Relaxed structures: Pd9Ag2Sn

One point defect at a time was put into Pd9Ag2Sn: Pd vacancy (site 3 of 4); Sn-on-Ag antisite; He interstitial. The perfect cell has 24 atoms. Its lattice was held, and the atoms relaxed.

A neutral Pd vacancy (site 3 of 4) in Pd9Ag2Sn (P4/mmm), 24-atom cell, relaxed in r2SCAN:
{"group": "I4mm", "cell": {"a": 5.671, "c": 23.318}, "sites": [["Ag", "4b", 0, 0.5, 0.1668], ["Ag", "4b", 0, 0.5, 0.3324], ["Pd", "2a", 0, 0, 0.0011], ["Pd", "2a", 0, 0, 0.3327], ["Pd", "2a", 0, 0, 0.501], ["Pd", "2a", 0, 0, 0.6675], ["Pd", "2a", 0, 0, 0.8321], ["Pd", "8c", 0.2466, 0.2466, 0.2487], ["Pd", "8c", 0.2488, 0.2488, 0.084], ["Pd", "8c", 0.2498, 0.2498, 0.9173], ["Sn", "4b", 0, 0.5, 0.0002]]}

A neutral Pd vacancy (site 3 of 4) in Pd9Ag2Sn (P4/mmm), 24-atom cell, relaxed in PBEsol:
{"group": "I4mm", "cell": {"a": 5.615, "c": 23.173}, "sites": [["Ag", "4b", 0, 0.5, 0.167], ["Ag", "4b", 0, 0.5, 0.3321], ["Pd", "2a", 0, 0, 0.0011], ["Pd", "2a", 0, 0, 0.3324], ["Pd", "2a", 0, 0, 0.501], ["Pd", "2a", 0, 0, 0.6677], ["Pd", "2a", 0, 0, 0.8318], ["Pd", "8c", 0.2467, 0.2467, 0.2487], ["Pd", "8c", 0.2486, 0.2486, 0.0846], ["Pd", "8c", 0.2498, 0.2498, 0.9166], ["Sn", "4b", 0, 0.5, 0.0003]]}

A neutral Sn-on-Ag antisite in Pd9Ag2Sn (P4/mmm), 24-atom cell, relaxed in r2SCAN:
{"group": "I4mm", "cell": {"a": 5.671, "c": 23.318}, "sites": [["Ag", "2a", 0, 0, 0.3334], ["Ag", "2a", 0, 0, 0.6673], ["Ag", "2a", 0, 0, 0.8327], ["Pd", "4b", 0, 0.5, 0.1668], ["Pd", "4b", 0, 0.5, 0.3335], ["Pd", "4b", 0, 0.5, 0.4998], ["Pd", "8c", 0.2482, 0.2482, 0.0829], ["Pd", "8c", 0.2488, 0.2488, 0.2502], ["Pd", "8c", 0.2499, 0.2499, 0.9169], ["Sn", "2a", 0, 0, 0.1683], ["Sn", "2a", 0, 0, 0.4996], ["Sn", "2a", 0, 0, 0.9985]]}

A neutral Sn-on-Ag antisite in Pd9Ag2Sn (P4/mmm), 24-atom cell, relaxed in PBEsol:
{"group": "I4mm", "cell": {"a": 5.615, "c": 23.173}, "sites": [["Ag", "2a", 0, 0, 0.3332], ["Ag", "2a", 0, 0, 0.6676], ["Ag", "2a", 0, 0, 0.8327], ["Pd", "4b", 0, 0.5, 0.167], ["Pd", "4b", 0, 0.5, 0.3333], ["Pd", "4b", 0, 0.5, 0.4997], ["Pd", "8c", 0.2488, 0.2488, 0.0832], ["Pd", "8c", 0.2492, 0.2492, 0.2504], ["Pd", "8c", 0.2499, 0.2499, 0.9164], ["Sn", "2a", 0, 0, 0.1683], ["Sn", "2a", 0, 0, 0.4994], ["Sn", "2a", 0, 0, 0.9987]]}

A neutral He interstitial in Pd9Ag2Sn (P4/mmm), 24-atom cell, relaxed in r2SCAN:
{"group": "I4/mmm", "cell": {"a": 5.671, "c": 23.318}, "sites": [["Ag", "8g", 0, 0.5, 0.0837], ["He", "2a", 0, 0, 0], ["Pd", "4e", 0, 0, 0.0901], ["Pd", "4e", 0, 0, 0.2494], ["Pd", "4e", 0, 0, 0.4136], ["Pd", "8h", 0.2366, 0.2366, 0.5], ["Pd", "16m", 0.2486, 0.2486, 0.3313], ["Sn", "4d", 0, 0.5, 0.25]]}

A neutral He interstitial in Pd9Ag2Sn (P4/mmm), 24-atom cell, relaxed in PBEsol:
{"group": "I4/mmm", "cell": {"a": 5.615, "c": 23.173}, "sites": [["Ag", "8g", 0, 0.5, 0.0835], ["He", "2a", 0, 0, 0], ["Pd", "4e", 0, 0, 0.0893], ["Pd", "4e", 0, 0, 0.2496], ["Pd", "4e", 0, 0, 0.4142], ["Pd", "8h", 0.2376, 0.2376, 0.5], ["Pd", "16m", 0.2488, 0.2488, 0.332], ["Sn", "4d", 0, 0.5, 0.25]]}
